Relaxed structures: VPd2Zn

One point defect at a time was put into VPd2Zn: V vacancy; Zn vacancy; Pd-on-Zn antisite. The perfect cell has 32 atoms. Its lattice was held, and the atoms relaxed.

VPd2Zn (P4/mmm), relaxed in r2SCAN:
{"group": "P4/mmm", "cell": {"a": 2.745, "c": 7.379}, "sites": [["Pd", "2h", 0.5, 0.5, 0.252], ["V", "1a", 0, 0, 0], ["Zn", "1b", 0, 0, 0.5]]}

A neutral V vacancy in VPd2Zn (P4/mmm), 32-atom cell, relaxed in r2SCAN:
{"group": "I4/mmm", "cell": {"a": 7.765, "c": 14.759}, "sites": [["Pd", "16n", 0, 0.2475, 0.1232], ["Pd", "16n", 0, 0.2509, 0.3743], ["V", "2b", 0, 0, 0.5], ["V", "4c", 0, 0.5, 0], ["V", "8h", 0.246, 0.246, 0.5], ["Zn", "4d", 0, 0.5, 0.25], ["Zn", "4e", 0, 0, 0.2489], ["Zn", "8f", 0.25, 0.25, 0.25]]}

A neutral V vacancy in VPd2Zn (P4/mmm), 32-atom cell, relaxed in PBEsol:
{"group": "I4/mmm", "cell": {"a": 7.715, "c": 14.696}, "sites": [["Pd", "16n", 0, 0.2474, 0.1228], ["Pd", "16n", 0, 0.2507, 0.3751], ["V", "2b", 0, 0, 0.5], ["V", "4c", 0, 0.5, 0], ["V", "8h", 0.2467, 0.2467, 0.5], ["Zn", "4d", 0, 0.5, 0.25], ["Zn", "4e", 0, 0, 0.2489], ["Zn", "8f", 0.25, 0.25, 0.25]]}

A neutral Zn vacancy in VPd2Zn (P4/mmm), 32-atom cell, relaxed in r2SCAN:
{"group": "I4/mmm", "cell": {"a": 7.765, "c": 14.759}, "sites": [["Pd", "16n", 0, 0.2491, 0.1251], ["Pd", "16n", 0, 0.25, 0.3769], ["V", "4d", 0, 0.5, 0.25], ["V", "4e", 0, 0, 0.25], ["V", "8f", 0.25, 0.25, 0.25], ["Zn", "2b", 0, 0, 0.5], ["Zn", "4c", 0, 0.5, 0], ["Zn", "8h", 0.2414, 0.2414, 0]]}

A neutral Zn vacancy in VPd2Zn (P4/mmm), 32-atom cell, relaxed in PBEsol:
{"group": "I4/mmm", "cell": {"a": 7.715, "c": 14.696}, "sites": [["Pd", "16n", 0, 0.249, 0.1257], ["Pd", "16n", 0, 0.25, 0.3763], ["V", "4d", 0, 0.5, 0.25], ["V", "4e", 0, 0, 0.25], ["V", "8f", 0.25, 0.25, 0.25], ["Zn", "2b", 0, 0, 0.5], ["Zn", "4c", 0, 0.5, 0], ["Zn", "8h", 0.2413, 0.2413, 0]]}

A neutral Pd-on-Zn antisite in VPd2Zn (P4/mmm), 32-atom cell, relaxed in r2SCAN:
{"group": "I4/mmm", "cell": {"a": 7.765, "c": 14.759}, "sites": [["Pd", "2a", 0, 0, 0], ["Pd", "16n", 0, 0.2503, 0.3781], ["Pd", "16n", 0, 0.2507, 0.1295], ["V", "4d", 0, 0.5, 0.25], ["V", "4e", 0, 0, 0.253], ["V", "8f", 0.25, 0.25, 0.25], ["Zn", "2b", 0, 0, 0.5], ["Zn", "4c", 0, 0.5, 0], ["Zn", "8h", 0.2428, 0.2428, 0]]}

A neutral Pd-on-Zn antisite in VPd2Zn (P4/mmm), 32-atom cell, relaxed in PBEsol:
{"group": "I4/mmm", "cell": {"a": 7.715, "c": 14.696}, "sites": [["Pd", "2a", 0, 0, 0], ["Pd", "16n", 0, 0.2503, 0.3773], ["Pd", "16n", 0, 0.2505, 0.1296], ["V", "4d", 0, 0.5, 0.25], ["V", "4e", 0, 0, 0.2529], ["V", "8f", 0.25, 0.25, 0.25], ["Zn", "2b", 0, 0, 0.5], ["Zn", "4c", 0, 0.5, 0], ["Zn", "8h", 0.2431, 0.2431, 0]]}
